Relaxed structures: Zr6N2O

Films of Zr6N2O with (001) faces were cut to different thicknesses. Each has the bulk's composition, and bare surfaces. Indices refer to the conventional cell of the ordered crystal (Pnnm). The in-plane lattice was held at the bulk's, and all atoms relaxed.

The (001) surface of Zr6N2O (Pnnm), 4.9 Å film, relaxed in r2SCAN:
9
Lattice="5.1995 0 0 0 5.6576 0 0 0 16.3102" pbc="T T F"
Zr 1.491 1.723 6.555
Zr 3.708 3.935 6.555
N 2.6 0 6.706
Zr 4.003 0.991 8.155
O 2.6 2.829 8.155
Zr 1.197 4.667 8.155
N 2.6 0 9.605
Zr 1.491 1.723 9.755
Zr 3.708 3.935 9.755

The (001) surface of Zr6N2O (Pnnm), 4.9 Å film, relaxed in PBEsol:
9
Lattice="5.1469 0 0 0 5.6166 0 0 0 16.3102" pbc="T T F"
Zr 1.473 1.726 6.586
Zr 3.674 3.891 6.586
N 2.573 0 6.682
Zr 3.935 0.974 8.155
O 2.573 2.808 8.155
Zr 1.211 4.642 8.155
N 2.573 0 9.628
Zr 1.473 1.726 9.725
Zr 3.674 3.891 9.725

The (001) surface of Zr6N2O (Pnnm), 9.7 Å film, relaxed in r2SCAN:
18
Lattice="5.1995 0 0 0 5.6576 0 0 0 21.1847" pbc="T T F"
Zr 1.455 1.715 6.523
Zr 3.745 3.943 6.523
N 2.6 0 6.689
O 2.6 2.829 8.066
Zr 3.935 0.957 8.159
Zr 1.264 4.701 8.159
N 2.6 0 9.746
Zr 1.336 1.896 9.81
Zr 3.864 3.762 9.81
Zr 3.936 0.933 11.375
N 0 2.829 11.439
Zr 1.264 4.725 11.375
Zr 1.335 1.872 13.026
Zr 3.864 3.786 13.026
O 0 0 13.119
N 0 2.829 14.496
Zr 4.055 1.114 14.662
Zr 1.145 4.544 14.662

The (001) surface of Zr6N2O (Pnnm), 9.7 Å film, relaxed in PBEsol:
18
Lattice="5.1469 0 0 0 5.6166 0 0 0 21.1847" pbc="T T F"
Zr 1.443 1.721 6.578
Zr 3.703 3.896 6.578
N 2.573 0 6.696
O 2.573 2.808 8.112
Zr 3.883 0.945 8.182
Zr 1.264 4.671 8.182
N 2.573 0 9.773
Zr 1.33 1.883 9.809
Zr 3.817 3.733 9.809
Zr 3.904 0.925 11.376
N 0 2.808 11.411
Zr 1.243 4.691 11.376
Zr 1.309 1.863 13.003
Zr 3.838 3.753 13.003
O 0 0 13.072
N 0 2.808 14.488
Zr 4.017 1.088 14.607
Zr 1.13 4.529 14.607

The (001) surface of Zr6N2O (Pnnm), 14.6 Å film, relaxed in r2SCAN:
27
Lattice="5.1995 0 0 0 5.6576 0 0 0 26.0593" pbc="T T F"
Zr 1.457 1.717 6.496
Zr 3.742 3.941 6.496
N 2.6 0 6.664
O 2.6 2.829 8.048
Zr 3.932 0.958 8.137
Zr 1.268 4.699 8.137
N 2.6 0 9.707
Zr 1.319 1.89 9.788
Zr 3.881 3.768 9.788
Zr 3.901 0.932 11.365
N 0 2.829 11.406
Zr 1.299 4.726 11.365
O 0 0 13.03
Zr 1.264 1.898 13.03
Zr 3.936 3.759 13.03
Zr 3.901 0.932 14.695
N 0 2.829 14.653
Zr 1.299 4.726 14.695
Zr 1.319 1.89 16.271
Zr 3.881 3.768 16.271
N 2.6 0 16.352
Zr 3.932 0.958 17.922
Zr 1.268 4.699 17.922
O 2.6 2.829 18.012
N 2.6 0 19.395
Zr 1.457 1.717 19.563
Zr 3.742 3.941 19.563

The (001) surface of Zr6N2O (Pnnm), 14.6 Å film, relaxed in PBEsol:
27
Lattice="5.1469 0 0 0 5.6166 0 0 0 26.0593" pbc="T T F"
Zr 1.446 1.724 6.58
Zr 3.701 3.893 6.58
N 2.573 0 6.698
O 2.573 2.808 8.123
Zr 3.879 0.946 8.187
Zr 1.268 4.671 8.187
N 2.573 0 9.763
Zr 1.318 1.879 9.816
Zr 3.829 3.738 9.816
Zr 3.878 0.921 11.384
N 0 2.808 11.406
Zr 1.269 4.696 11.384
O 0 0 13.03
Zr 1.246 1.889 13.03
Zr 3.901 3.728 13.03
Zr 3.878 0.921 14.675
N 0 2.808 14.653
Zr 1.269 4.696 14.675
Zr 1.318 1.879 16.244
Zr 3.829 3.738 16.244
N 2.573 0 16.296
Zr 3.879 0.946 17.872
O 2.573 2.808 17.937
Zr 1.268 4.671 17.872
N 2.573 0 19.362
Zr 1.446 1.724 19.479
Zr 3.701 3.893 19.479

The (001) surface of Zr6N2O (Pnnm), 19.5 Å film, relaxed in r2SCAN:
36
Lattice="5.1995 0 0 0 5.6576 0 0 0 30.9339" pbc="T T F"
Zr 1.457 1.717 6.471
Zr 3.743 3.94 6.471
N 2.6 0 6.637
O 2.6 2.829 8.02
Zr 3.932 0.958 8.111
Zr 1.268 4.7 8.111
N 2.6 0 9.682
Zr 1.32 1.891 9.764
Zr 3.88 3.767 9.764
Zr 3.903 0.929 11.336
Zr 1.296 4.728 11.336
N 0 2.829 11.378
O 0 0 13.02
Zr 1.255 1.895 13.003
Zr 3.944 3.762 13.003
N 0 2.829 14.619
Zr 3.885 0.94 14.673
Zr 1.314 4.718 14.673
N 2.6 0 16.315
Zr 1.286 1.889 16.261
Zr 3.914 3.769 16.261
Zr 3.855 0.934 17.93
O 2.6 2.829 17.914
Zr 1.344 4.724 17.93
N 2.6 0 19.556
Zr 1.304 1.9 19.598
Zr 3.896 3.758 19.598
Zr 3.92 0.938 21.17
Zr 1.28 4.719 21.17
N 0 2.829 21.252
Zr 1.332 1.871 22.823
Zr 3.868 3.787 22.823
O 0 0 22.914
N 0 2.829 24.296
Zr 4.056 1.112 24.463
Zr 1.143 4.546 24.463

The (001) surface of Zr6N2O (Pnnm), 19.5 Å film, relaxed in PBEsol:
36
Lattice="5.1469 0 0 0 5.6166 0 0 0 30.9339" pbc="T T F"
Zr 1.446 1.725 6.581
Zr 3.701 3.892 6.581
N 2.573 0 6.698
O 2.573 2.808 8.123
Zr 3.879 0.945 8.188
Zr 1.268 4.671 8.188
N 2.573 0 9.765
Zr 1.319 1.88 9.818
Zr 3.828 3.737 9.818
Zr 3.88 0.918 11.384
N 0 2.808 11.406
Zr 1.267 4.699 11.384
O 0 0 13.041
Zr 1.24 1.886 13.03
Zr 3.907 3.73 13.03
N 0 2.808 14.646
Zr 3.866 0.925 14.682
Zr 1.281 4.692 14.682
N 2.573 0 16.288
Zr 1.293 1.884 16.252
Zr 3.854 3.733 16.252
Zr 3.813 0.922 17.903
O 2.573 2.808 17.893
Zr 1.334 4.695 17.903
N 2.573 0 19.528
Zr 1.306 1.89 19.55
Zr 3.841 3.726 19.55
Zr 3.892 0.929 21.116
Zr 1.255 4.688 21.116
N 0 2.808 21.169
Zr 1.305 1.863 22.746
Zr 3.841 3.754 22.746
O 0 0 22.811
N 0 2.808 24.236
Zr 4.019 1.084 24.352
Zr 1.127 4.533 24.352
